Relaxed structures: CaFe4Al8

One point defect at a time was put into CaFe4Al8: Al vacancy (10-fold site); Fe vacancy. The perfect cell has 26 atoms. Its lattice was held, and the atoms relaxed.

CaFe4Al8 (I4/mmm), spin-polarized, relaxed in r2SCAN:
{"group": "I4/mmm", "cell": {"a": 8.757, "c": 5.028}, "sites": [["Al", "8i", 0, 0.3393, 0], ["Al", "8j", 0, 0.2264, 0.5], ["Ca", "2a", 0, 0, 0], ["Fe", "8f", 0.25, 0.25, 0.25]]}

CaFe4Al8 (started in I4/mmm), spin-polarized, relaxed in PBEsol (doubtful: it relaxed to a cell whose proportions differ from the given one's by over 8%):
{"group": "C2/m", "cell": {"a": 9.973, "b": 8.629, "c": 5.001, "beta": 120.09}, "sites": [["Al", "4g", 0, 0.3367, 0], ["Al", "4h", 0, 0.2241, 0.5], ["Al", "4i", 0.1634, 0.5, 0.6633], ["Al", "4i", 0.2241, 0, 0.724], ["Ca", "2a", 0, 0, 0], ["Fe", "4e", 0.25, 0.25, 0], ["Fe", "4f", 0.25, 0.25, 0.5]]}

A neutral Al vacancy (10-fold site) in CaFe4Al8 (I4/mmm), 26-atom cell, spin-polarized, relaxed in r2SCAN:
25
Lattice="4.3785 4.3785 -2.5142 -4.3785 4.3785 2.5142 4.3785 4.3785 7.5427" pbc="T T T"
Ca 4.355 4.378 -2.49
Al 0.065 2.999 -0.001
Al 0.065 5.758 -0.001
Al 4.359 6.349 -0.004
Fe 2.189 6.596 1.254
Al 1.416 4.378 2.353
Al -1.414 4.378 2.522
Ca 4.363 4.378 2.488
Al -0.019 6.787 2.51
Al 4.369 7.348 2.514
Al 1.977 8.757 2.524
Fe 2.191 2.201 3.763
Fe -2.19 6.539 3.768
Fe 2.191 6.556 3.763
Fe 6.563 6.579 3.785
Al 2.345 4.378 5.028
Al -0.01 5.787 5.028
Al 4.373 6.353 5.032
Al 2.968 8.757 5.025
Al 5.797 8.757 5.191
Fe 2.185 6.556 6.299
Al -0.006 6.782 7.546
Al 2.005 8.757 7.533
Fe 2.184 6.597 8.798
Fe 2.184 10.917 8.798

A neutral Al vacancy (10-fold site) in CaFe4Al8 (I4/mmm), 26-atom cell, spin-polarized, relaxed in PBEsol (doubtful: it relaxed to a cell whose proportions differ from the given one's by over 8%):
25
Lattice="4.3145 4.3145 -2.5005 -4.3145 4.3145 2.5005 4.3145 4.3145 7.5015" pbc="T T T"
Ca 4.311 4.315 -2.491
Al 0.08 2.922 0.006
Al 0.08 5.707 0.006
Al 4.267 6.209 -0.006
Fe 2.144 6.53 1.242
Al 1.449 4.315 2.31
Al -1.411 4.315 2.497
Ca 4.311 4.314 2.489
Al -0.048 6.734 2.495
Al 4.305 7.208 2.494
Al 1.95 8.629 2.505
Fe 2.147 2.163 3.74
Fe -2.171 6.414 3.742
Fe 2.147 6.466 3.74
Fe 6.468 6.477 3.767
Al 2.316 4.314 5.004
Al -0.01 5.735 4.994
Al 4.305 6.251 5.005
Al 2.901 8.629 5.003
Al 5.764 8.629 5.197
Fe 2.154 6.466 6.267
Al -0.009 6.692 7.506
Al 1.959 8.629 7.496
Fe 2.149 6.529 8.755
Fe 2.149 10.729 8.755

A neutral Fe vacancy in CaFe4Al8 (I4/mmm), 26-atom cell, spin-polarized, relaxed in r2SCAN:
25
Lattice="4.3785 4.3785 -2.5142 -4.3785 4.3785 2.5142 4.3785 4.3785 7.5427" pbc="T T T"
Al 2.383 4.35 0.005
Al 0.026 5.77 0.004
Al 4.415 6.367 0.001
Ca -0.004 8.736 0.01
Fe -2.148 2.177 1.247
Fe 2.189 6.568 1.257
Al -1.374 4.345 2.469
Ca 4.382 4.399 2.505
Al -0.036 6.768 2.513
Al 4.352 7.366 2.51
Al 1.996 8.785 2.509
Al 1.374 4.412 2.559
Fe 2.148 6.58 3.781
Fe 6.568 6.568 3.771
Fe 2.186 10.933 3.814
Al 2.407 4.384 5.03
Al 4.369 6.354 5.025
Al 2.976 8.743 5.031
Al 5.781 8.771 5.026
Al 0.017 5.771 5.065
Fe 6.571 6.581 6.243
Fe 2.189 6.568 6.286
Al 0.009 6.781 7.546
Al 4.362 7.364 7.506
Al 1.972 8.752 7.541

A neutral Fe vacancy in CaFe4Al8 (I4/mmm), 26-atom cell, spin-polarized, relaxed in PBEsol (doubtful: it relaxed to a cell whose proportions differ from the given one's by over 8%):
25
Lattice="4.3145 4.3145 -2.5005 -4.3145 4.3145 2.5005 4.3145 4.3145 7.5015" pbc="T T T"
Al 2.359 4.289 -0.008
Al 0.026 5.702 -0.005
Al 4.346 6.265 0.01
Fe -2.108 2.14 1.231
Fe 2.157 6.472 1.25
Fe 6.446 6.464 1.302
Al -1.389 4.282 2.444
Ca 4.323 4.338 2.497
Al -0.032 6.678 2.491
Al 4.289 7.241 2.506
Al 1.956 8.655 2.509
Al 1.389 4.347 2.557
Fe 2.108 6.489 3.77
Fe 6.472 6.472 3.751
Al 2.398 4.318 5
Al 4.309 6.237 4.999
Al 2.916 8.623 5.005
Al 5.713 8.635 4.997
Al 0.005 5.719 5.056
Fe 2.157 6.472 6.251
Al 4.31 7.224 7.446
Al 0.005 6.707 7.503
Al 1.917 8.626 7.502
Ca 4.306 12.92 7.505
Fe 2.183 10.794 8.7
